Relaxed structures: NiSi

Films of NiSi with (001) faces were cut to different thicknesses. Each has the bulk's composition, and bare surfaces. The in-plane lattice was held at the bulk's, and all atoms relaxed.

The (001) surface of NiSi (Pnma), 11.2 Å film, relaxed in PBE (VASP):
16
Lattice="5.1897 0 0 0 3.3505 0 0 0 23.313" pbc="T T F"
Si 4.202 2.513 6.708
Ni 2.696 0.838 7.163
Ni 0.055 0.838 7.811
Si 1.654 2.513 8.323
Si 3.544 0.838 9.33
Ni 5.156 2.513 9.913
Ni 2.552 2.513 10.589
Si 0.933 0.838 11.192
Si 4.257 2.513 12.121
Ni 2.637 0.838 12.724
Ni 0.033 0.838 13.4
Si 1.646 2.513 13.983
Si 3.536 0.838 14.99
Ni 5.135 2.513 15.502
Ni 2.494 2.513 16.15
Si 0.988 0.838 16.605
